Relaxed structures: Al3GaS6

A uniaxial stress strained Al3GaS6 along [0001]. Positive strain is tensile. The atoms and the rest of the lattice relaxed, so that the only stress is the imposed one.

Al3GaS6 (R3), +0.75% uniaxial strain along [0001], relaxed in PBE:
{"group": "R3", "cell": {"a": 6.1, "c": 16.672}, "sites": [["Al", "3a", 0, 0, 0.1492], ["Al", "3a", 0, 0, 0.3487], ["Al", "3a", 0, 0, 0.6539], ["Ga", "3a", 0, 0, 0.8548], ["S", "9b", 0.0006, 0.3079, 0.7484], ["S", "9b", 0.009, 0.703, 0.2494]]}

Al3GaS6 (R3), +1.5% uniaxial strain along [0001], relaxed in PBE:
{"group": "R3", "cell": {"a": 6.091, "c": 16.796}, "sites": [["Al", "3a", 0, 0, 0.3458], ["Al", "3a", 0, 0, 0.6515], ["Al", "3a", 0, 0, 0.8507], ["Ga", "3a", 0, 0, 0.1454], ["S", "9b", 0.0258, 0.3586, 0.9183], ["S", "9b", 0.0364, 0.6758, 0.4172]]}

Al3GaS6 (R3), +2.25% uniaxial strain along [0001], relaxed in PBE:
{"group": "R3", "cell": {"a": 6.082, "c": 16.92}, "sites": [["Al", "3a", 0, 0, 0.3456], ["Al", "3a", 0, 0, 0.6517], ["Al", "3a", 0, 0, 0.8505], ["Ga", "3a", 0, 0, 0.1455], ["S", "9b", 0.0257, 0.3586, 0.9183], ["S", "9b", 0.0364, 0.676, 0.4172]]}

Al3GaS6 (R3), +2.25% uniaxial strain along [0001], other dimensions held, relaxed in PBE:
{"group": "R3", "cell": {"a": 6.11, "c": 16.92}, "sites": [["Al", "3a", 0, 0, 0.1493], ["Al", "3a", 0, 0, 0.3484], ["Al", "3a", 0, 0, 0.6544], ["Ga", "3a", 0, 0, 0.8547], ["S", "9b", 0.0004, 0.3078, 0.7483], ["S", "9b", 0.0092, 0.7033, 0.2494]]}
